Orthorhombic Cd2PbZnSTe3 from first principles

Cd2PbZnSTe3 was modelled from Cd3ZnSTe3 (Amm2; itself made from CdTe by substitution) by replacing 33.3% of the Cd by Hg in an ordered pattern, then replacing Hg by Pb.

We optimised the atoms and lattice with plane-wave r2SCAN in our DFT code, keeping the symmetry. We then ran the hybrid HSE06 (VASP) on the result. For comparison we relaxed it with PBEsol (our DFT code).

Computing times, on virtual CPUs of a shared AMD EPYC server
Method | k-points | One run
r2SCAN (our DFT code) | 9×6×6 | 3 min on 1 CPU
PBEsol (our DFT code) | 9×6×6 | 1.8 min on 1 CPU
r2SCAN+rVV10 (VASP) | 9×6×6 | not given
mTASK (VASP) | 9×6×6 | not given
HSE06 (VASP) | 5×3×3 | not given
r2SCANh+SOC (our DFT code) | 4×2×2 | 3.1 min on 6 CPUs
One run is the wall time to compute the 8-atom cell from scratch, at fixed geometry with those k-points, plus any analysis of its bands, orbitals and charges, which differs between methods. Semilocal runs correct the energies, forces and stresses of r2SCANh+SOC (our DFT code) for a coarse k-mesh, and a single run's time leaves them out.

An atom moved by 1.0 Å as the cell relaxed, so its bonds may not be those that it was built with. The cell's proportions changed by 41% as it relaxed. A machine-learned potential finds that this structure, once disturbed, distorts and gains at least 17 meV per atom. Spin-orbit coupling is left out of the properties listed below, though the crystal holds Pb and Te. The formation energy's elemental references include the S8 molecule.

Band gap (eV): r2SCAN gives 0.48, HSE06 gives 0.77, PBEsol gives 0.12
Formation energy (eV/atom): r2SCAN gives −0.452, PBEsol gives −0.290
Volume per atom (Å³): r2SCAN gives 30.37, PBEsol gives 29.07
Harmonic-mean electron mass (m_e): r2SCAN gives 0.230

In r2SCAN the gap is indirect. mTASK in the program VASP disagrees on the band gap, giving 1.12 eV.

At 0 K, r2SCAN finds it unstable, with imaginary vibration at the zone centre (down to 30i cm⁻¹).

data_Cd2PbZnSTe3
_symmetry_space_group_name_H-M 'Amm2'
_symmetry_Int_Tables_number 38
_cell_length_a 4.373
_cell_length_b 10.448
_cell_length_c 10.635
_cell_angle_alpha 90
_cell_angle_beta 90
_cell_angle_gamma 90
loop_
_atom_site_label
_atom_site_fract_x
_atom_site_fract_y
_atom_site_fract_z
S1 0.5 0 0.1584
Zn1 0 0 0.0467
Pb1 0 0 0.4096
Cd1 0.5 0.2615 0.2379
Te1 0 0.2943 0.4031
Te2 0.5 0 0.6032